Relaxed structures: NiZnSn2

The outermost plane of Sn on both faces of a (10-10) film of NiZnSn2 was replaced by Al, Ge or In. The film has 8 atoms in its cell. They relaxed, at the in-plane lattice that an earlier step gave it.

A (10-10) film of NiZnSn2, about 7 Å thick, relaxed in PBEsol (GPAW):
8
Lattice="4.1651 0 0 0 4.9733 0 0 0 19.0101" pbc="T T F"
Sn 0 1.402 6.714
Zn 2.083 4.831 7.601
Ni 2.083 2.354 7.786
Sn 0 3.561 8.828
Sn 2.083 1.413 10.183
Ni 0 2.62 11.224
Zn 0 0.143 11.409
Sn 2.083 3.572 12.297

A (10-10) film of NiZnSn2, about 7 Å thick, with Al for the outermost Sn, relaxed in PBEsol (GPAW):
8
Lattice="4.1651 0 0 0 4.9733 0 0 0 18.6498" pbc="T T F"
Al 0 1.28 7.074
Zn 2.083 4.792 7.332
Ni 2.083 2.27 7.649
Sn 0 3.596 8.611
Sn 2.083 1.377 10.039
Ni 0 2.704 11.001
Zn 0 0.181 11.318
Al 2.083 3.693 11.576

A (10-10) film of NiZnSn2, about 7 Å thick, with Ge for the outermost Sn, relaxed in PBEsol (GPAW):
8
Lattice="4.1651 0 0 0 4.9733 0 0 0 18.6498" pbc="T T F"
Ge 0 1.263 6.967
Zn 2.083 4.724 7.272
Ni 2.083 2.205 7.612
Sn 0 3.552 8.602
Sn 2.083 1.421 10.048
Ni 0 2.768 11.038
Zn 0 0.25 11.378
Ge 2.083 3.71 11.683

A (10-10) film of NiZnSn2, about 7 Å thick, with In for the outermost Sn, relaxed in PBEsol (GPAW) (doubtful):
8
Lattice="4.1651 0 0 0 4.9733 0 0 0 18.6498" pbc="T T F"
In 0 1.384 6.602
Zn 2.083 4.869 7.459
Ni 2.083 2.392 7.635
Sn 0 3.585 8.676
Sn 2.083 1.388 9.974
Ni 0 2.581 11.014
Zn 0 0.104 11.19
In 2.083 3.589 12.047
